Relaxed structures: Ti4C3

Biaxial strain was applied to Ti4C3 in the (10-10) plane. Positive strain is tensile. The atoms and the rest of the lattice relaxed, so that the only stress is the imposed one.

Ti4C3 (R-3m), -3% biaxial strain in the (10-10) plane, relaxed in PBEsol (VASP):
{"group": "C2/m", "cell": {"a": 6.324, "b": 3.412, "c": 8.133, "beta": 105.67}, "sites": [["C", "2a", 0, 0, 0], ["C", "4i", 0.2084, 0, 0.6346], ["Ti", "4i", 0.1164, 0, 0.3699], ["Ti", "4i", 0.2044, 0.5, 0.1089]]}

Ti4C3 (R-3m), -1.5% biaxial strain in the (10-10) plane, relaxed in PBEsol (VASP):
{"group": "C2/m", "cell": {"a": 6.21, "b": 3.465, "c": 8.229, "beta": 104.93}, "sites": [["C", "2a", 0, 0, 0], ["C", "4i", 0.2101, 0, 0.6349], ["Ti", "4i", 0.1203, 0, 0.3723], ["Ti", "4i", 0.2041, 0.5, 0.1099]]}

Ti4C3 (R-3m), +1.5% biaxial strain in the (10-10) plane, relaxed in PBEsol (VASP):
{"group": "C2/m", "cell": {"a": 5.967, "b": 3.57, "c": 8.418, "beta": 103.25}, "sites": [["C", "2a", 0, 0, 0], ["C", "4i", 0.2131, 0, 0.6356], ["Ti", "4i", 0.1303, 0, 0.3766], ["Ti", "4i", 0.2029, 0.5, 0.1119]]}

Ti4C3 (R-3m), +3% biaxial strain in the (10-10) plane, relaxed in PBEsol (VASP):
{"group": "C2/m", "cell": {"a": 5.827, "b": 3.623, "c": 8.509, "beta": 102.28}, "sites": [["C", "2a", 0, 0, 0], ["C", "4i", 0.2143, 0, 0.636], ["Ti", "4i", 0.137, 0, 0.3786], ["Ti", "4i", 0.2017, 0.5, 0.1132]]}

Ti4C3 (R-3m), +3% biaxial strain in the (10-10) plane, other dimensions held, relaxed in PBEsol (VASP):
{"group": "C2/m", "cell": {"a": 6.092, "b": 3.623, "c": 8.559, "beta": 103.72}, "sites": [["C", "2a", 0, 0, 0], ["C", "4i", 0.2133, 0, 0.6361], ["Ti", "4i", 0.1295, 0, 0.3784], ["Ti", "4i", 0.2036, 0.5, 0.1117]]}
